Monoclinic InGa2Al3Sb6 from first principles

InGa2Al3Sb6 was built from InGa2Al3P6 (Cm; itself made from GaP by substitution) by replacing P by Sb.

The geometry is from PBEsol (VASP, 520 eV cutoff) under symmetry constraints. Single-point runs followed with the hybrid PBE0@PBE (GPAW). Values from the machine-learned potential PET-MAD-S 1.6 follow a separate relaxation.

Computing times, on virtual CPUs of a shared server
Method | k-points | One run
PBEsol (VASP) | 6×6×3 | not given
rSCAN (GPAW) | 6×6×3 | 33 min on 8 CPUs
PBE0@PBE (GPAW) | 4×4×1 | 6.7 min on 6 CPUs
PET-MAD-S 1.6 | n/a | under 1 s on 1 CPU
One run is the wall time to compute the 12-atom cell from scratch, at fixed geometry with those k-points, plus any analysis of its bands, orbitals and charges, which differs between methods.

The crystal is monoclinic (Cm). Its primitive cell in extended XYZ format, in Å:
12
Lattice="-3.0973 -2.1969 -6.5842 -3.0973 2.1969 -6.5842 12.4077 0 0.0018" pbc="T T T"
Al -6.188 0 -13.157
Al -0.035 0 -8.787
Al 6.259 0 -8.796
Sb 4.796 0 -6.584
Sb -1.651 0 -10.908
Sb -1.546 0 -6.562
Sb 10.875 0 -2.186
Sb 4.675 0 -10.953
Sb 4.59 0 -2.31
Ga 6.253 0 -4.385
Ga -0.042 0 -4.371
In 6.19 0 -0.002

Al has 4 Sb at 2.65 to 2.69 Å; In has 4 Sb at 2.78 to 2.81 Å; Ga has 4 Sb at 2.64 to 2.67 Å.

Property | Method and value
Band gap (eV) | PBEsol gives 0.55, PBE0@PBE gives 1.87
Formation energy (eV/atom) | PBEsol gives −0.100, PET-MAD-S 1.6 gives −0.240
Volume per atom (Å³) | PBEsol gives 29.91, PET-MAD-S 1.6 gives 30.17
Bulk modulus (GPa) | PET-MAD-S 1.6 gives 48
Harmonic-mean electron mass (m_e) | PBEsol gives 0.041
Harmonic-mean hole mass (m_e) | PBEsol gives 0.09

In PBEsol the gap is direct; the valence edge is mainly Sb p; the conduction edge is mainly Sb s and Ga s.

At 0 K, PET-MAD-S 1.6 finds no imaginary vibration in a supercell of 48 atoms.